Relaxed structures from a DFT study of P on O's site in HfO2 (P21/c); threefold O site, P relaxed off the site, like an interstitial beside a vacancy

They can include metastable forms, forms that only their symmetry keeps from distorting, and reference structures, such as a clean host or a free molecule. Many lattices were held, and may come from another functional.

A supercell with the defect (24 Hf, 47 O and 1 P atoms, charge +5), relaxed in r2SCAN:
72
Lattice="5.95 -5.1583 -5.2013 5.95 5.1583 -5.2013 9.3195 0 5.1823" pbc="T T T"
Hf 12.677 0.019 -8.955
O 11.376 1.28 -7.812
O 11.775 -1.352 -7.745
O 8.45 0.844 -6.969
Hf 10.144 -0.211 -6.76
Hf 15.388 -0.414 -6.595
Hf 7.281 2.364 -6.275
Hf 12.042 2.477 -6.182
O 14.094 -1.767 -6.062
O 8.991 -1.775 -6.03
O 8.984 3.439 -5.978
O 15.908 1.18 -5.287
O 10.695 1.281 -5.259
O 11.392 -1.162 -5.214
O 6.162 3.886 -5.156
O 6.24 -1.278 -5.078
O 16.433 -1.326 -5.064
O 13.149 1.731 -4.615
Hf 9.917 -2.154 -4.275
O 7.899 1.843 -4.284
Hf 14.8 -2.396 -4.12
Hf 14.884 2.684 -4.079
Hf 9.625 2.817 -4.074
O 7.958 -3.235 -3.806
Hf 6.853 0.189 -3.69
Hf 17.074 0.189 -3.685
Hf 12.011 0.257 -3.704
O 8.712 -0.664 -3.582
O 13.705 -0.817 -3.468
O 18.796 -0.853 -3.44
O 8.547 4.429 -3.348
O 5.268 1.32 -2.679
O 15.494 1.321 -2.711
O 10.392 1.364 -2.685
O 10.02 -3.6 -2.576
O 10.982 -1.292 -2.571
O 5.703 -1.313 -2.497
O 15.962 -1.331 -2.518
O 10.874 3.856 -2.504
P 8.43 -3.405 -2.306
O 12.545 -4.308 -1.863
O 12.741 0.914 -1.876
O 7.546 0.688 -1.709
O 2.392 0.857 -1.718
Hf 9.386 -0.117 -1.632
Hf 14.407 -0.193 -1.54
Hf 4.117 -0.147 -1.537
O 8.22 -2.105 -1.449
Hf 16.518 -2.723 -1.169
Hf 6.431 2.303 -1.123
Hf 11.551 2.336 -1.07
Hf 11.565 -2.732 -1.026
O 13.25 -1.696 -0.793
O 13.215 3.449 -0.848
O 15.11 -3.921 -0.098
O 9.944 1.225 -0.119
O 15.035 1.225 -0.121
O 10.282 -1.297 0.029
O 4.81 1.287 -0.045
O 5.288 -1.218 0.105
O 12.275 -3.435 0.803
O 12.241 1.671 0.8
O 7.113 1.759 0.797
Hf 13.94 2.72 1.044
Hf 13.974 -2.337 1.091
Hf 6.07 0.183 1.468
Hf 11.015 0.191 1.506
O 7.718 -0.882 1.624
O 12.725 -0.87 1.786
O 9.447 1.333 2.483
O 9.955 -1.338 2.687
Hf 8.412 -0.209 3.647

A supercell with the defect (48 Hf, 95 O and 1 P atoms, charge +5), relaxed in r2SCAN:
144
Lattice="-4.2297 10.3166 -5.1886 -4.2297 -10.3166 -5.1886 -6.8102 0 10.3962" pbc="T T T"
Hf -7.678 0.008 -8.908
O -8.974 1.27 -7.782
O -8.612 -1.345 -7.683
O -6.864 -4.307 -6.979
Hf -10.255 -0.247 -6.692
O -6.21 3.025 -6.612
Hf -8.039 -2.829 -6.244
Hf -8.328 2.443 -6.141
O -6.326 -1.702 -5.965
O -4.334 -9.083 -5.254
O -4.483 -3.932 -5.283
O -4.496 1.157 -5.265
O -4.45 6.393 -5.319
O -9.672 1.23 -5.233
O -9.069 -1.248 -5.087
O -7.239 1.678 -4.572
O -7.278 -3.446 -4.374
O -7.292 6.878 -4.371
Hf -5.534 -7.51 -4.103
Hf -5.563 -2.408 -4.056
Hf -10.634 -2.34 -4.085
Hf -5.595 7.894 -4.133
Hf -5.51 2.691 -4.035
Hf -8.453 -4.954 -3.678
Hf -3.329 -4.956 -3.685
Hf -8.432 0.183 -3.65
Hf -8.43 5.363 -3.653
Hf -3.361 5.371 -3.683
Hf -3.316 0.185 -3.637
O -6.718 4.233 -3.517
O -6.713 -6.004 -3.422
O -6.703 -0.859 -3.399
O -11.807 -0.818 -3.369
O -10.003 -3.808 -2.693
O -4.889 -3.836 -2.681
O -10 1.334 -2.653
O -4.89 1.325 -2.669
O -4.929 6.473 -2.714
O -4.454 -6.493 -2.479
O -9.496 -1.3 -2.48
O -4.407 -1.334 -2.474
O -9.514 3.827 -2.506
O -4.403 3.809 -2.504
O -7.727 -4.298 -1.775
O -2.596 0.836 -1.762
O -7.647 0.896 -1.837
O -7.696 5.99 -1.791
O -2.632 -4.458 -1.712
O -12.829 0.87 -1.652
Hf -6.042 -5.34 -1.525
Hf -11.085 -0.176 -1.488
Hf -5.958 -0.23 -1.496
Hf -5.968 4.937 -1.531
Hf -8.868 -2.766 -1.074
Hf -3.777 -2.817 -1.079
Hf -8.812 2.373 -1.113
Hf -8.861 7.535 -1.081
Hf -3.745 2.367 -1.047
O -2.034 -1.789 -0.862
O -7.121 -6.922 -0.806
O -12.249 -1.685 -0.759
O -7.141 -1.713 -0.808
O -7.106 3.418 -0.848
O -2 3.413 -0.8
O -7.135 8.573 -0.812
O -10.446 -3.871 -0.092
O -5.35 -3.926 -0.094
O -5.302 1.238 -0.086
O -5.355 6.392 -0.108
O -10.446 1.301 -0.017
O -9.836 4.001 0.031
O -9.937 -6.38 0.105
O -4.886 -6.411 0.129
O -4.817 -1.274 0.111
O -9.939 -1.225 0.11
O -4.822 3.9 0.096
O -8.141 -3.397 0.832
O -8.116 1.736 0.789
O -2.982 1.704 0.835
O -8.124 6.942 0.821
O -8.209 -8.556 0.877
O -13.235 -3.4 0.853
Hf -11.31 3.001 0.93
Hf -11.504 -2.368 1.084
Hf -6.386 -2.382 1.069
Hf -6.383 2.794 1.075
Hf -6.506 -7.528 1.15
O -13.258 1.902 1.42
Hf -9.309 -4.906 1.504
Hf -9.189 0.173 1.473
Hf -4.201 0.207 1.521
Hf -9.205 5.424 1.517
O -12.533 4.454 1.656
O -7.593 -5.971 1.782
O -7.534 -0.817 1.751
O -2.444 -0.848 1.772
O -7.527 4.33 1.766
O -12.681 -0.79 1.88
O -10.865 -3.81 2.51
O -5.768 -3.828 2.496
O -5.779 1.333 2.499
O -10.836 6.5 2.506
O -11.213 1.544 2.645
O -10.383 -6.469 2.689
O -10.342 -1.317 2.717
O -5.29 -1.321 2.712
O -10.27 3.847 2.653
O -5.256 3.828 2.706
O -10.355 8.988 2.716
P -12.794 1.736 2.92
O -8.567 -4.33 3.43
O -3.474 0.846 3.424
O -8.713 0.856 3.366
O -8.531 6.032 3.416
Hf -6.815 -5.31 3.634
Hf -11.847 5.044 3.578
Hf -11.954 -5.341 3.68
Hf -6.839 -0.192 3.686
Hf -6.803 4.968 3.674
Hf -11.799 -0.441 3.825
Hf -9.786 -7.876 4.035
Hf -9.679 -2.84 4.149
Hf -4.648 2.37 4.115
Hf -9.689 7.526 4.121
Hf -9.684 2.423 4.191
O -7.999 -6.908 4.372
O -8.003 -1.71 4.371
O -8.011 3.463 4.389
O -6.197 -3.872 5.088
O -6.249 1.268 5.083
O -10.985 3.865 5.239
O -10.742 -6.43 5.319
O -5.7 -1.215 5.293
O -10.829 9.026 5.287
O -10.759 -1.336 5.361
O -9.029 1.772 6.039
O -8.998 -3.398 6.056
Hf -7.25 -2.353 6.261
Hf -7.266 2.814 6.274
Hf -5.087 0.202 6.736
O -8.393 -0.815 6.968
O -8.456 4.321 6.967
O -6.644 1.355 7.698
Hf -7.7 -0.226 8.865

A supercell with the defect (24 Hf, 47 O and 1 P atoms, charge +5), relaxed in HSE06:
72
Lattice="5.9533 -5.1465 -5.1997 5.9533 5.1465 -5.1997 9.3196 0 5.1751" pbc="T T T"
Hf 12.679 0.015 -8.952
O 11.387 1.274 -7.81
O 11.767 -1.349 -7.745
O 8.462 0.857 -6.982
Hf 10.144 -0.213 -6.761
Hf 15.385 -0.415 -6.594
Hf 7.283 2.359 -6.271
Hf 12.044 2.471 -6.185
O 8.983 -1.764 -6.02
O 14.086 -1.753 -6.049
O 8.973 3.45 -5.962
O 15.915 1.178 -5.291
O 10.7 1.282 -5.261
O 11.382 -1.161 -5.214
O 6.152 3.875 -5.153
O 6.23 -1.277 -5.079
O 16.425 -1.326 -5.066
O 13.155 1.718 -4.632
Hf 9.91 -2.149 -4.274
O 7.906 1.831 -4.297
Hf 14.797 -2.392 -4.126
Hf 14.882 2.673 -4.079
Hf 9.625 2.814 -4.078
O 7.963 -3.237 -3.8
Hf 6.852 0.191 -3.691
Hf 17.077 0.187 -3.688
Hf 12.01 0.257 -3.706
O 8.709 -0.665 -3.578
O 13.694 -0.828 -3.458
O 18.787 -0.867 -3.431
O 8.538 4.412 -3.332
O 5.272 1.315 -2.682
O 15.503 1.314 -2.716
O 10.398 1.36 -2.689
O 10.015 -3.586 -2.575
O 10.975 -1.285 -2.573
O 5.691 -1.31 -2.498
O 15.952 -1.326 -2.522
O 10.865 3.85 -2.506
P 8.433 -3.4 -2.306
O 12.547 -4.288 -1.88
O 12.751 0.931 -1.898
O 7.549 0.697 -1.726
O 2.397 0.869 -1.736
Hf 9.384 -0.115 -1.641
O 8.21 -2.103 -1.46
Hf 14.402 -0.192 -1.548
Hf 4.113 -0.146 -1.543
Hf 16.517 -2.715 -1.179
Hf 6.427 2.297 -1.122
Hf 11.55 2.33 -1.073
Hf 11.561 -2.726 -1.026
O 13.236 -1.677 -0.784
O 13.204 3.454 -0.839
O 15.121 -3.912 -0.107
O 9.95 1.222 -0.126
O 15.042 1.224 -0.13
O 10.268 -1.298 0.025
O 4.813 1.286 -0.048
O 5.282 -1.218 0.101
O 12.283 -3.441 0.782
O 7.12 1.737 0.779
O 12.249 1.651 0.778
Hf 13.936 2.713 1.033
Hf 13.97 -2.331 1.081
Hf 6.07 0.178 1.463
Hf 11.013 0.191 1.501
O 7.708 -0.892 1.633
O 12.712 -0.882 1.792
O 9.449 1.328 2.474
O 9.944 -1.335 2.683
Hf 8.406 -0.21 3.639

A supercell with the defect (24 Hf, 47 O and 1 P atoms, charge +5), relaxed in PBEsol:
72
Lattice="5.9388 -5.1564 -5.1834 5.9388 5.1564 -5.1834 9.2859 0 5.1461" pbc="T T T"
Hf 12.641 0.027 -8.928
O 11.344 1.284 -7.788
O 11.746 -1.354 -7.724
O 8.417 0.826 -6.932
Hf 10.12 -0.217 -6.738
Hf 15.355 -0.416 -6.587
Hf 7.256 2.356 -6.255
Hf 12.005 2.476 -6.166
O 14.061 -1.773 -6.06
O 8.972 -1.785 -6.029
O 8.97 3.416 -5.977
O 15.851 1.182 -5.284
O 11.365 -1.162 -5.206
O 10.662 1.275 -5.242
O 6.225 -1.276 -5.069
O 16.398 -1.324 -5.063
O 6.15 3.887 -5.147
O 13.109 1.737 -4.601
Hf 9.889 -2.157 -4.264
O 7.869 1.853 -4.263
Hf 14.765 -2.388 -4.12
Hf 14.844 2.693 -4.084
Hf 9.599 2.819 -4.066
O 7.931 -3.227 -3.818
Hf 6.825 0.194 -3.68
Hf 17.017 0.195 -3.687
Hf 11.968 0.259 -3.702
O 8.684 -0.662 -3.584
O 13.671 -0.804 -3.48
O 18.752 -0.829 -3.466
O 8.527 4.442 -3.348
O 5.247 1.32 -2.67
O 15.44 1.322 -2.713
O 10.358 1.362 -2.686
O 10.002 -3.607 -2.58
O 10.949 -1.296 -2.575
O 5.693 -1.311 -2.497
O 15.919 -1.335 -2.534
O 10.846 3.844 -2.511
P 8.395 -3.408 -2.301
O 12.498 -4.326 -1.852
O 12.69 0.89 -1.864
O 7.517 0.681 -1.702
O 2.373 0.838 -1.7
Hf 14.368 -0.202 -1.552
Hf 9.357 -0.122 -1.637
Hf 4.107 -0.152 -1.535
O 8.196 -2.093 -1.438
Hf 16.463 -2.731 -1.18
Hf 6.405 2.298 -1.125
Hf 11.51 2.328 -1.079
Hf 11.521 -2.736 -1.039
O 13.183 3.427 -0.874
O 13.217 -1.717 -0.823
O 15.048 -3.92 -0.112
O 9.904 1.226 -0.126
O 14.982 1.223 -0.133
O 4.792 1.284 -0.052
O 10.255 -1.291 0.01
O 5.261 -1.212 0.097
O 12.215 -3.412 0.8
O 12.191 1.688 0.8
O 7.081 1.773 0.799
Hf 13.899 2.727 1.021
Hf 13.929 -2.335 1.067
Hf 6.038 0.191 1.455
Hf 10.972 0.196 1.487
O 7.692 -0.869 1.598
O 12.691 -0.854 1.746
O 9.408 1.334 2.465
O 9.922 -1.34 2.655
Hf 8.38 -0.215 3.615
